Relaxed structures: Hf2Ti2AlN3

The amount of As in Hf2Ti2AlN3 was varied, by putting it in place of one N atom (next to 6 Hf) in cells of 48 and 16 atoms. In each cell the atoms and the lattice relaxed.

Hf2Ti2AlN3 (P63/mmc), relaxed in PBE (VASP):
{"group": "P6_3/mmc", "cell": {"a": 3.115, "c": 24.061}, "sites": [["Al", "2c", "1/3", "2/3", 0.25], ["Hf", "4f", "1/3", "2/3", 0.0573], ["N", "2a", 0, 0, 0], ["N", "4f", "1/3", "2/3", 0.6112], ["Ti", "4e", 0, 0, 0.1582]]}

As substituting for N (next to 6 Hf) in Hf2Ti2AlN3 (P63/mmc), 5.56% As, relaxed in r2SCAN (VASP):
{"group": "P-31m", "cell": {"a": 5.429, "c": 24.152}, "sites": [["Al", "6k", 0, 0.3319, 0.2463], ["As", "1b", 0, 0, 0.5], ["Hf", "6k", 0, "1/3", 0.0564], ["Hf", "6k", 0, 0.3594, 0.4367], ["N", "1a", 0, 0, 0], ["N", "2c", "1/3", "2/3", 0], ["N", "2d", "1/3", "2/3", 0.5], ["N", "6k", 0, 0.3234, 0.6165], ["N", "6k", 0, 0.3334, 0.8915], ["Ti", "2e", 0, 0, 0.1558], ["Ti", "2e", 0, 0, 0.3378], ["Ti", "4h", "1/3", "2/3", 0.1559], ["Ti", "4h", "1/3", "2/3", 0.3363]]}

As substituting for N (next to 6 Hf) in Hf2Ti2AlN3 (P63/mmc), 5.56% As, relaxed in PBE (VASP):
{"group": "P-31m", "cell": {"a": 5.453, "c": 24.24}, "sites": [["Al", "6k", 0, 0.3321, 0.2462], ["As", "1b", 0, 0, 0.5], ["Hf", "6k", 0, 0.3333, 0.0564], ["Hf", "6k", 0, 0.3589, 0.4365], ["N", "1a", 0, 0, 0], ["N", "2c", "1/3", "2/3", 0], ["N", "2d", "1/3", "2/3", 0.5], ["N", "6k", 0, 0.3239, 0.6172], ["N", "6k", 0, 0.3334, 0.8909], ["Ti", "2e", 0, 0, 0.1555], ["Ti", "2e", 0, 0, 0.3377], ["Ti", "4h", "1/3", "2/3", 0.1556], ["Ti", "4h", "1/3", "2/3", 0.3363]]}

As substituting for N (next to 6 Hf) in Hf2Ti2AlN3 (P63/mmc), 16.7% As, relaxed in r2SCAN (VASP):
16
Lattice="3.1552 0 0 -1.5776 2.7325 0 0 0 24.8742" pbc="T T T"
N 0 0 0
Hf 0 1.822 1.359
N 1.578 0.911 2.605
Ti 0 0 3.745
Al 0 1.822 5.92
Ti 0 0 8.106
N 1.578 0.911 9.219
Hf 0 1.822 10.462
As 0 0 12.437
Hf 1.578 0.911 14.412
N 0 1.822 15.655
Ti 0 0 16.768
Al 1.578 0.911 18.954
Ti 0 0 21.13
N 0 1.822 22.269
Hf 1.578 0.911 23.515

As substituting for N (next to 6 Hf) in Hf2Ti2AlN3 (P63/mmc), 16.7% As, relaxed in PBE (VASP):
16
Lattice="3.1538 0 0 -1.5769 2.7313 0 0 0 25.1746" pbc="T T T"
N 0 0 0
Hf 0 1.821 1.366
N 1.577 0.91 2.643
Ti 0 0 3.766
Al 0 1.821 5.96
Ti 0 0 8.166
N 1.577 0.91 9.266
Hf 0 1.821 10.54
As 0 0 12.587
Hf 1.577 0.91 14.635
N 0 1.821 15.909
Ti 0 0 17.008
Al 1.577 0.91 19.215
Ti 0 0 21.409
N 0 1.821 22.531
Hf 1.577 0.91 23.808
